Relaxed structures: ZrHf4Co

In ZrHf4Co, a fraction x of the Hf atoms was replaced by Ta. Every composition used one cell of 12 atoms with 8 of these sites, and the atoms and the lattice relaxed.

ZrHf4Co (P4/mmm), relaxed in PBEsol:
{"group": "P4/mmm", "cell": {"a": 3.139, "c": 11.822}, "sites": [["Co", "1d", 0.5, 0.5, 0.5], ["Hf", "2g", 0, 0, 0.3699], ["Hf", "2h", 0.5, 0.5, 0.1924], ["Zr", "1a", 0, 0, 0]]}

ZrHf3TaCo (Imm2), spin-polarized, relaxed in r2SCAN (doubtful):
{"group": "Imm2", "cell": {"a": 4.383, "b": 4.388, "c": 24.656}, "sites": [["Co", "2b", 0, 0.5, 0.2488], ["Co", "2b", 0, 0.5, 0.7496], ["Hf", "2a", 0, 0, 0.3164], ["Hf", "2a", 0, 0, 0.6868], ["Hf", "2a", 0, 0, 0.8172], ["Hf", "2b", 0, 0.5, 0.101], ["Hf", "2b", 0, 0.5, 0.6009], ["Hf", "2b", 0, 0.5, 0.9036], ["Ta", "2a", 0, 0, 0.1845], ["Ta", "2b", 0, 0.5, 0.4017], ["Zr", "2a", 0, 0, 0.4955], ["Zr", "2a", 0, 0, 0.9941]]}

ZrHf2Ta2Co (I-4m2), spin-polarized, relaxed in r2SCAN (doubtful):
{"group": "I-4m2", "cell": {"a": 4.423, "c": 23.257}, "sites": [["Co", "2c", 0, 0.5, 0.25], ["Co", "2d", 0, 0.5, 0.75], ["Hf", "4e", 0, 0, 0.3162], ["Hf", "4f", 0, 0.5, 0.0945], ["Ta", "4e", 0, 0, 0.1802], ["Ta", "4f", 0, 0.5, 0.5973], ["Zr", "2a", 0, 0, 0], ["Zr", "2b", 0, 0, 0.5]]}

ZrHfTa3Co (I4/mmm), relaxed in r2SCAN:
{"group": "I4/mmm", "cell": {"a": 4.54, "c": 20.901}, "sites": [["Co", "4d", 0, 0.5, 0.25], ["Hf", "4e", 0, 0, 0.3188], ["Ta", "4e", 0, 0, 0.1746], ["Ta", "8g", 0, 0.5, 0.0928], ["Zr", "2a", 0, 0, 0], ["Zr", "2b", 0, 0, 0.5]]}

ZrTa4Co (P4/mmm), relaxed in PBEsol:
{"group": "P4/mmm", "cell": {"a": 3.215, "c": 9.856}, "sites": [["Co", "1d", 0.5, 0.5, 0.5], ["Ta", "2g", 0, 0, 0.3528], ["Ta", "2h", 0.5, 0.5, 0.1878], ["Zr", "1a", 0, 0, 0]]}

ZrTa4Co (P4/mmm), relaxed in r2SCAN:
{"group": "P4/mmm", "cell": {"a": 3.23, "c": 10.013}, "sites": [["Co", "1d", 0.5, 0.5, 0.5], ["Ta", "2g", 0, 0, 0.3539], ["Ta", "2h", 0.5, 0.5, 0.1906], ["Zr", "1a", 0, 0, 0]]}
